Relaxed structures: In3GaSe3S

The amount of Pb in a sheet of In3GaSe3S was varied, by putting it in place of one In atom (next to 1 In, 1 S and 2 Se) in cells of 32 and 16 atoms. In each cell the atoms and the in-plane lattice relaxed.

A sheet of In3GaSe3S, relaxed in r2SCAN (VASP):
8
Lattice="3.9121 0 0 0 6.807 0 0 0 18.3523" pbc="T T F"
Se 1.956 1.191 6.502
Se 0 4.507 6.595
In 0 0.023 7.787
In 1.956 3.394 7.958
In 0 0.024 10.562
Ga 1.956 3.41 10.602
S 0 4.455 11.548
Se 1.956 1.265 11.85

A sheet of In3GaSe3S, relaxed in PBEsol (GPAW):
8
Lattice="3.8735 0 0 0 6.7319 0 0 0 18.3523" pbc="T T F"
Se 1.937 1.181 6.494
Se 0 4.456 6.587
In 0 0.025 7.799
In 1.937 3.357 7.966
In 0 0.023 10.547
Ga 1.937 3.371 10.587
S 0 4.416 11.567
Se 1.937 1.24 11.858

Pb substituting for In (next to 1 In, 1 S and 2 Se) in a sheet of In3GaSe3S, 8.33% Pb, relaxed in r2SCAN (VASP):
32
Lattice="7.8487 6.8818 0 -7.8487 6.8818 0 0 0 18.3523" pbc="T T F"
Se -5.829 8.147 6.443
Se 5.829 8.147 6.443
Se -1.964 8.09 6.511
Se 1.964 8.09 6.511
Se -3.941 4.573 6.613
Se 0 4.571 6.597
Se 3.941 4.573 6.613
Se 0 11.418 6.617
In 0 0.081 7.61
In -3.936 6.916 7.782
In 0 6.91 7.784
In 3.936 6.916 7.782
In -1.964 3.453 7.95
In 1.964 3.453 7.95
In -1.969 10.296 7.975
In 1.969 10.296 7.975
Ga -1.988 3.483 10.598
Ga 1.988 3.483 10.598
In -3.953 6.904 10.562
In 0 6.883 10.559
In 3.953 6.904 10.562
Ga -1.95 10.249 10.618
Ga 1.95 10.249 10.618
Pb 0 13.752 10.659
S -3.968 4.513 11.522
S 0 4.505 11.525
S 3.968 4.513 11.522
S 0 11.157 11.625
Se -1.977 8.094 11.842
Se 1.977 8.094 11.842
Se -5.789 8.282 11.906
Se 5.789 8.282 11.906

Pb substituting for In (next to 1 In, 1 S and 2 Se) in a sheet of In3GaSe3S, 8.33% Pb, relaxed in PBEsol (GPAW):
32
Lattice="7.7754 6.8048 0 -7.7754 6.8048 0 0 0 18.3523" pbc="T T F"
Se -5.766 8.059 6.438
Se 5.766 8.059 6.438
Se -1.945 8.004 6.508
Se 1.945 8.004 6.508
Se -3.902 4.52 6.604
Se 0 4.521 6.589
Se 3.902 4.52 6.604
Se 0 11.283 6.611
In 0 0.084 7.618
In -3.896 6.839 7.798
In 0 6.837 7.801
In 3.896 6.839 7.798
In -1.943 3.413 7.956
In 1.943 3.413 7.956
In -1.955 10.184 7.983
In 1.955 10.184 7.983
Ga -1.961 3.441 10.58
Ga 1.961 3.441 10.58
In -3.91 6.818 10.551
In 0 6.809 10.552
In 3.91 6.818 10.551
Ga -1.946 10.14 10.602
Ga 1.946 10.14 10.602
Pb 0 13.595 10.623
S -3.919 4.465 11.549
S 0 4.461 11.548
S 3.919 4.465 11.549
S 0 11.064 11.631
Se -1.96 8.002 11.852
Se 1.96 8.002 11.852
Se -5.743 8.166 11.902
Se 5.743 8.166 11.902

Pb substituting for In (next to 1 In, 1 S and 2 Se) in a sheet of In3GaSe3S, 16.7% Pb, relaxed in r2SCAN (VASP):
16
Lattice="3.9365 6.9445 0 -7.873 0 0 0 0 18.3523" pbc="T T F"
Se -5.84 1.282 6.453
Se -2.033 1.282 6.453
Se -3.936 4.616 6.599
Se 0 4.631 6.641
In 0 0.1 7.626
In -3.936 0.052 7.787
In -5.897 3.474 7.955
In -1.976 3.474 7.955
In -3.936 0.029 10.578
Ga -5.89 3.43 10.602
Ga -1.983 3.43 10.602
Pb -3.936 6.879 10.647
S 0 4.535 11.488
S -3.936 4.325 11.626
Se -5.834 1.342 11.9
Se -2.039 1.342 11.9

Pb substituting for In (next to 1 In, 1 S and 2 Se) in a sheet of In3GaSe3S, 16.7% Pb, relaxed in PBEsol (GPAW):
16
Lattice="3.898 6.8579 0 -7.7959 0 0 0 0 18.3523" pbc="T T F"
Se -5.782 1.266 6.447
Se -2.014 1.266 6.447
Se -3.898 4.562 6.592
Se 0 4.57 6.626
In 0 0.106 7.659
In -3.898 0.052 7.798
In -5.839 3.431 7.957
In -1.957 3.431 7.957
In -3.898 0.027 10.559
Ga -5.842 3.392 10.578
Ga -1.954 3.392 10.578
Pb -3.898 6.783 10.645
S 0 4.49 11.512
S -3.898 4.27 11.649
Se -5.773 1.316 11.904
Se -2.023 1.316 11.904
